Relaxed structures: AuAg3

Films of AuAg3 with (001) faces were cut to different thicknesses. Each has the bulk's composition, and bare surfaces. Indices refer to the conventional cell of the ordered crystal (C2/m). On the cubic axes of the simpler crystal in which Ag and Au aren't told apart, (001) is of the type {533}. The in-plane lattice was held at the bulk's, and all atoms relaxed.

AuAg3 (C2/m), relaxed in LDA (Quantum ESPRESSO):
{"group": "C2/m", "cell": {"a": 18.598, "b": 2.845, "c": 4.904, "beta": 95.21}, "sites": [["Ag", "4i", 0.0614, 0, 0.6879], ["Ag", "4i", 0.0625, 0.5, 0.1883], ["Ag", "4i", 0.1869, 0.5, 0.5633], ["Au", "4i", 0.1869, 0, 0.0635]]}

The (001) surface of AuAg3 (C2/m), 4.9 Å film, relaxed in LDA (Quantum ESPRESSO):
8
Lattice="2.8447 0 0 -1.4223 9.2988 0 0 0 17.2636" pbc="T T F"
Au 0 3.26 6.765
Ag 1.422 0.965 7.217
Ag 1.422 7.954 7.598
Ag 0 5.616 8.09
Ag 1.422 3.237 9.174
Ag 0 0.899 9.665
Ag 0 7.888 10.046
Au 1.422 5.593 10.499

The (001) surface of AuAg3 (C2/m), 9.8 Å film, relaxed in LDA (Quantum ESPRESSO):
16
Lattice="2.8447 0 0 -1.4223 9.2988 0 0 0 22.1508" pbc="T T F"
Au 0 3.388 6.658
Ag 1.422 1.056 7.145
Ag 1.422 8.029 7.721
Ag 0 5.665 8.235
Ag 1.422 3.258 9.003
Ag 0 0.842 9.581
Ag 0 7.77 10.142
Au 1.422 5.415 10.738
Au 0 2.992 11.413
Ag 1.422 0.638 12.008
Ag 1.422 7.565 12.57
Ag 0 5.15 13.148
Ag 1.422 2.743 13.916
Ag 0 0.379 14.43
Ag 0 7.352 15.006
Au 1.422 5.02 15.493

The (001) surface of AuAg3 (C2/m), 14.7 Å film, relaxed in LDA (Quantum ESPRESSO):
24
Lattice="2.8447 0 0 -1.4223 9.2988 0 0 0 27.038" pbc="T T F"
Au 0 3.404 6.664
Ag 1.422 1.062 7.139
Ag 1.422 8.037 7.719
Ag 0 5.674 8.241
Ag 1.422 3.268 9.005
Ag 0 0.85 9.574
Ag 0 7.771 10.143
Au 1.422 5.423 10.76
Au 0 3.007 11.406
Ag 1.422 0.629 12.001
Ag 1.422 7.575 12.59
Ag 0 5.188 13.203
Ag 1.422 2.774 13.835
Ag 0 0.387 14.448
Ag 0 7.334 15.037
Au 1.422 4.955 15.632
Au 0 2.539 16.278
Ag 1.422 0.191 16.895
Ag 1.422 7.113 17.464
Ag 0 4.694 18.033
Ag 1.422 2.288 18.797
Ag 1.422 9.224 19.319
Ag 0 6.9 19.899
Au 1.422 4.558 20.374
